Relaxed structures: YScGaN3

One point defect at a time was put into strained YScGaN3: N vacancy (next to 3 Ga and 3 Y); Ga vacancy; N interstitial. The perfect cell has 24 atoms. Its lattice was held, and the atoms relaxed.

A neutral N vacancy (next to 3 Ga and 3 Y) in YScGaN3 (P3m1), under -3% of biaxial strain in the (0001) plane, 24-atom cell, relaxed in PBE (VASP):
{"group": "P3m1", "cell": {"a": 6.34, "c": 7.891}, "sites": [["Ga", "1c", "2/3", "1/3", 0.3379], ["Ga", "3d", 0.1698, 0.3395, 0.3448], ["N", "1b", "1/3", "2/3", 0.4881], ["N", "1c", "2/3", "1/3", 0.8195], ["N", "3d", 0.1668, 0.3337, 0.8186], ["N", "3d", 0.3307, 0.1653, 0.4878], ["N", "3d", 0.5013, 0.0027, 0.1895], ["Sc", "1a", 0, 0, 0.6574], ["Sc", "3d", 0.5001, 0.0003, 0.6554], ["Y", "1b", "1/3", "2/3", 0.0053], ["Y", "3d", 0.3357, 0.1679, 0.0042]]}

A neutral Ga vacancy in YScGaN3 (P3m1), under -3% of biaxial strain in the (0001) plane, 24-atom cell, spin-polarized, relaxed in PBE (VASP):
{"group": "P3m1", "cell": {"a": 6.34, "c": 7.891}, "sites": [["Ga", "3d", 0.5006, 0.0013, 0.3399], ["N", "1a", 0, 0, 0.8201], ["N", "1b", "1/3", "2/3", 0.1929], ["N", "1c", "2/3", "1/3", 0.4914], ["N", "3d", 0.0031, 0.5016, 0.8194], ["N", "3d", 0.1747, 0.3494, 0.4996], ["N", "3d", 0.3542, 0.1771, 0.1829], ["Sc", "1b", "1/3", "2/3", 0.6615], ["Sc", "3d", 0.3245, 0.1623, 0.643], ["Y", "1c", "2/3", "1/3", 0.9881], ["Y", "3d", 0.1645, 0.329, 0.0176]]}

A neutral N interstitial in YScGaN3 (P3m1), under -3% of biaxial strain in the (0001) plane, 24-atom cell, relaxed in PBE (VASP):
25
Lattice="3.1699 5.4904 0 3.1699 -5.4904 0 0 0 -7.8912" pbc="T T T"
N 2.114 0.61 -6.895
N 3.224 -1.873 -6.522
N 4.819 0.889 -6.522
N 3.215 3.634 -6.522
N 1.235 1.117 -6.135
Sc 1.605 -0.912 -5.202
Sc 4.767 -0.922 -5.227
Sc 3.178 1.811 -5.202
Sc 3.022 -3.575 -5.077
N 3.177 -0.004 -3.99
N 4.733 -2.731 -3.886
N 6.317 0.012 -3.886
N 4.672 2.793 -3.925
Ga 3.242 -1.893 -2.732
Ga 1.641 0.882 -2.749
Ga 4.845 0.884 -2.732
Ga 3.243 3.618 -2.73
N 5 -1.057 -1.578
N 1.716 -0.989 -1.612
N 3.3 1.753 -1.612
N 3.255 -3.71 -1.519
Y 3.431 -0.151 -0.349
Y 1.666 -2.792 -0.069
Y 0.139 -0.042 -0.089
Y 1.691 2.646 -0.089
